Crystal record: Pd3NiGe2Si2 (Pm)

This crystal was modelled from Pt3NiGe2Si2 (Pm; itself made from PtSi by substitution) by replacing Pt by Pd.

VASP relaxed the cell in PBEsol, with PBE PAW potentials (Si, Ni, Ge_d, Pd), a 500 eV cutoff, Gaussian smearing of 0.1 eV. A copy was also relaxed with the machine-learned potential PET-OMat-S.

Computing times, on virtual CPUs of a shared server
Method | k-points | One run
PBEsol (VASP) | 6×10×6 | 1.9 min on 4 CPUs
PET-OMat-S | n/a | under 1 s on 1 CPU
One run is the wall time to compute the 8-atom cell from scratch, at fixed geometry with those k-points, plus any analysis of its bands, orbitals and charges, which differs between methods.

The density of states is a broadened average over interpolated bands, and can be 20% or more from the value at the Fermi level itself. The properties listed below are for a state with no moment on Ni.

{"space_group": "Pm (No. 6)", "abc_angstrom": [5.586, 3.447, 6.039], "angles": [90, 90.03, 90], "sites": [["Si", "1a", 0.1884, 0, 0.5672], ["Si", "1b", 0.8061, 0.5, 0.417], ["Ni", "1a", 0.5111, 0, 0.318], ["Ge", "1a", 0.6737, 0, 0.9292], ["Ge", "1b", 0.3286, 0.5, 0.0952], ["Pd", "1b", 0.4898, 0.5, 0.6736], ["Pd", "1a", 0.0018, 0, 0.2005], ["Pd", "1b", 0.0006, 0.5, 0.7993]]}

At 0 K, PET-OMat-S finds no imaginary vibration in a supercell of 16 atoms.

Property | PBEsol | PET-OMat-S
Formation energy (eV/atom) | −0.528 | −0.441
Volume per atom (Å³) | 14.54 | 15.16
Bulk modulus (GPa) | n/a | 132
Density of states at E_F (states/eV per atom) | 0.27 | n/a

It has no band gap in PBEsol.